Relaxed structures: FePd

In FePd, every Fe atom was replaced by Mn or Zn. Each began in the structure of FePd, and the atoms and the lattice relaxed within its symmetry.

FePd (P4/mmm), spin-polarized, relaxed in r2SCAN (VASP):
{"group": "P4/mmm", "cell": {"a": 2.705, "c": 3.742}, "sites": [["Fe", "1a", 0, 0, 0], ["Pd", "1d", 0.5, 0.5, 0.5]]}

MnPd (P4/mmm), spin-polarized, not the ground state, relaxed in PBE (VASP):
{"group": "P4/mmm", "cell": {"a": 2.992, "c": 3.391}, "sites": [["Mn", "1a", 0, 0, 0], ["Pd", "1d", 0.5, 0.5, 0.5]]}

ZnPd (P4/mmm), relaxed in r2SCAN (VASP):
{"group": "P4/mmm", "cell": {"a": 2.899, "c": 3.33}, "sites": [["Pd", "1d", 0.5, 0.5, 0.5], ["Zn", "1a", 0, 0, 0]]}

ZnPd (P4/mmm), held on the lattice of FePd, relaxed in PBE (VASP):
{"group": "P4/mmm", "cell": {"a": 2.709, "c": 3.772}, "sites": [["Pd", "1d", 0.5, 0.5, 0.5], ["Zn", "1a", 0, 0, 0]]}

ZnPd (P4/mmm), held on the lattice of FePd, relaxed in PBEsol (GPAW):
{"group": "P4/mmm", "cell": {"a": 2.671, "c": 3.72}, "sites": [["Pd", "1d", 0.5, 0.5, 0.5], ["Zn", "1a", 0, 0, 0]]}

ZnPd (P4/mmm), held on the lattice of FePd, relaxed in r2SCAN (VASP):
{"group": "P4/mmm", "cell": {"a": 2.705, "c": 3.741}, "sites": [["Pd", "1d", 0.5, 0.5, 0.5], ["Zn", "1a", 0, 0, 0]]}
